Relaxed structures: Ba2GeTe5

One point defect at a time was put into Ba2GeTe5: Ge vacancy; Te vacancy (site 3 of 4); Te interstitial. The perfect cell has 32 atoms. Its lattice was held, and the atoms relaxed.

A neutral Ge vacancy in Ba2GeTe5 (Cm), 32-atom cell, relaxed in PBEsol:
31
Lattice="0 11.2143 0 -0.0402 0 -11.6429 -8.7357 -5.6071 5.8396" pbc="T T T"
Te -1.258 0 -8.583
Te -2.429 2.636 -8.545
Te -2.429 8.578 -8.545
Te -3.149 5.607 -8.195
Ba -8.704 -2.893 -5.736
Ba -8.704 2.893 -5.736
Te -2.267 5.607 -5.58
Ba -4.362 -2.752 -5.53
Te -2.112 0 -5.542
Ba -4.362 2.752 -5.53
Te -6.704 0 -5.393
Te -6.41 5.607 -5.404
Te -2.166 3.122 -2.79
Te -2.166 8.092 -2.79
Te -6.577 -2.775 -2.668
Te -3.232 0 -2.683
Te -6.577 2.775 -2.668
Ge -6.039 0 -2.397
Ge -1.473 5.607 -2.195
Te -6.409 5.607 -1.533
Ba -4.293 2.848 0.035
Ba -4.293 8.367 0.035
Ba -8.745 -2.796 0.059
Te -2.144 0 0.087
Ba -8.745 2.796 0.059
Te -6.428 0 0.248
Te -1.996 5.607 0.355
Te -6.572 -3.204 2.949
Te -6.572 3.204 2.949
Te -7.478 0 3.512
Ge -5.926 5.607 3.687

A neutral Te vacancy (site 3 of 4) in Ba2GeTe5 (Cm), 32-atom cell, relaxed in PBEsol:
31
Lattice="0 11.2143 0 -0.0402 0 -11.6429 -8.7357 -5.6071 5.8396" pbc="T T T"
Te -2.349 2.642 -8.597
Te -2.349 8.573 -8.597
Ge -1.747 0 -8.181
Te -3.102 5.607 -7.884
Ba -4.482 -2.726 -5.797
Ba -4.482 2.726 -5.797
Te -6.744 0 -5.65
Te -2.207 0 -5.56
Te -6.476 5.607 -5.523
Te -2.271 3.233 -3.011
Te -2.271 7.981 -3.011
Te -6.747 -2.535 -2.87
Te -6.747 2.535 -2.87
Te -7.681 5.607 -2.484
Te -3.349 0 -2.391
Ge -6.081 0 -2.336
Ge -1.568 5.607 -2.23
Ba -4.386 2.812 -0.065
Ba -4.386 8.402 -0.065
Ba -8.746 -2.909 0.031
Ba -0.02 2.756 -0.019
Ba -8.746 2.909 0.031
Ba -0.02 8.458 -0.019
Te -6.659 5.607 0.107
Te -6.624 0 0.231
Te -2.324 0 0.251
Te -2.116 5.607 0.304
Te -6.579 -3.158 2.957
Te -6.579 3.158 2.957
Te -7.564 0 3.363
Ge -5.762 5.607 3.571

A neutral Te interstitial in Ba2GeTe5 (Cm), 32-atom cell, relaxed in PBEsol:
33
Lattice="0 11.2143 0 -0.0402 0 -11.6429 -8.7357 -5.6071 5.8396" pbc="T T T"
Ba -0.046 2.665 -11.303
Ba -0.046 8.549 -11.303
Ge -3.369 0 -8.781
Te -3.039 5.607 -8.738
Te -2.19 2.688 -8.417
Te -2.19 8.527 -8.417
Te -0.684 0 -8.341
Te -6.45 5.607 -5.657
Te -6.554 0 -5.556
Te -2.056 5.607 -5.601
Te -2.275 0 -5.513
Ba -4.359 2.805 -5.415
Ba -4.359 8.409 -5.415
Ge -6.043 0 -2.959
Ge -1.507 5.607 -3.05
Te -3.274 0 -2.874
Te -5.824 5.607 -2.934
Te -6.577 -2.726 -2.572
Te -6.577 2.726 -2.572
Te -2.198 3.054 -2.557
Te -2.198 8.16 -2.557
Te -6.74 0 0.134
Ba -4.414 -2.798 0.231
Te -2.461 0 0.234
Ba -4.414 2.798 0.231
Te -6.5 5.607 0.214
Te -2.277 5.607 0.225
Ba -8.745 -2.902 0.405
Ba -8.745 2.903 0.405
Ge -5.843 5.607 2.766
Te -7.448 0 2.854
Te -6.525 -3.056 3.231
Te -6.525 3.056 3.231
